Computed properties of KPt2As2 (I4/mmm)

KPt2As2 was derived from KCo2As2 (I4/mmm) by replacing Co by Pt.

r2SCAN: meta-GGA DFT, gave the structure
HSE06: hybrid DFT, relaxed for itself

Computing times, on virtual CPUs of a shared AMD EPYC server
Method | k-points | One run
r2SCAN | 10×10×10 | 52 s on 1 CPU
r2SCAN+rVV10 | 10×10×10 | 33 s on 1 CPU
HSE06 | 8×8×8 | 36 s on 8 CPUs
One run is the wall time to compute the 5-atom cell from scratch, at fixed geometry with those k-points, plus any analysis of its bands, orbitals and charges, which differs between methods.

The cell's proportions changed by 35% as it relaxed. A machine-learned potential finds that this structure, once disturbed, distorts and gains at least 85 meV per atom. The plasma energy is the unscreened one, from the bands' slopes on the Fermi surface, which was sampled on a fine grid of its own, and not on the k-mesh. It is not the plasmon's energy, which is shifted by transitions between bands. Among metals that have been measured, Drude fits to optical data mostly come within 10% of such values for simple and noble metals. They are up to about 40% lower for transition metals and their compounds, and lower still for strongly correlated ones. The mean over directions is a root mean square, and can be far from the value in any one direction: here the values in the basal plane and along c differ by a factor of up to 4.7. Spin-orbit coupling can matter with Pt: in tests on metals with 5d elements, it lowered the plasma energy by 5% typically and 17% at most. The product ρλ of resistivity and mean free path follows from the Fermi surface alone, which was sampled on a fine grid of its own, and not on the k-mesh. It assumes one mean free path λ for all electrons, and gives neither ρ nor λ by itself. The smaller it is, the less resistivity a thin film's or wire's surfaces add. As a guide to real films it is rough: among metals that have been measured, fits to resistivity against thickness match it for some, and are larger for most, at times tenfold. The mean over directions is a harmonic one, and can be far from the value in any one direction: here the values in the basal plane and along c differ more than tenfold. Spin-orbit coupling can matter with Pt: in tests on W and Pt, it raised ρλ by 10 to 25%. HSE06 tends to make a metal's bands too wide and its moments too large, so a GGA is often nearer to measurement.

Formation energy (eV/atom): r2SCAN gives −0.480, HSE06 gives −0.496
Volume per atom (Å³): r2SCAN gives 23.09, HSE06 gives 23.60
Drude plasma energy (mean over directions), in eV: r2SCAN gives 5.15
Resistivity times mean free path, ρλ (mean over directions), in 10⁻¹⁶ Ω m²: r2SCAN gives 13.9

It has no band gap in r2SCAN, and the states at the Fermi level are mainly As p and Pt d. It has none in HSE06 either.

At 0 K, r2SCAN finds it unstable, with imaginary vibration at the zone centre (down to 53i cm⁻¹).

data_KPt2As2
_symmetry_space_group_name_H-M 'I4/mmm'
_symmetry_Int_Tables_number 139
_cell_length_a 4.378
_cell_length_b 4.378
_cell_length_c 12.045
_cell_angle_alpha 90
_cell_angle_beta 90
_cell_angle_gamma 90
loop_
_atom_site_label
_atom_site_fract_x
_atom_site_fract_y
_atom_site_fract_z
K1 0 0 0
Pt1 0 0.5 0.25
As1 0 0 0.3485